Relaxed structures: BiSbSe2Te

In BiSbSe2Te, every Sb atom was replaced by As or In. Each began in the structure of BiSbSe2Te, and the atoms and the lattice relaxed within its symmetry.

BiAsSe2Te (R3m), relaxed in PBE+D3(BJ) (VASP):
{"group": "R3m", "cell": {"a": 4.044, "c": 28.214}, "sites": [["As", "3a", 0, 0, 0.5943], ["Bi", "3a", 0, 0, 0.4043], ["Se", "3a", 0, 0, 0.2139], ["Se", "3a", 0, 0, 0.7959], ["Te", "3a", 0, 0, 0.9917]]}

BiInSe2Te (R3m), relaxed in PBE+D3(BJ) (VASP):
{"group": "R3m", "cell": {"a": 4.155, "c": 28.443}, "sites": [["Bi", "3a", 0, 0, 0.5954], ["In", "3a", 0, 0, 0.4069], ["Se", "3a", 0, 0, 0.2076], ["Se", "3a", 0, 0, 0.7854], ["Te", "3a", 0, 0, 0.0047]]}

BiAsSe2Te (R3m), held on the lattice of BiSbSe2Te, relaxed in PBE+D3(BJ) (VASP):
{"group": "R3m", "cell": {"a": 4.171, "c": 28.755}, "sites": [["As", "3a", 0, 0, 0.4039], ["Bi", "3a", 0, 0, 0.5974], ["Se", "3a", 0, 0, 0.2088], ["Se", "3a", 0, 0, 0.782], ["Te", "3a", 0, 0, 0.0079]]}
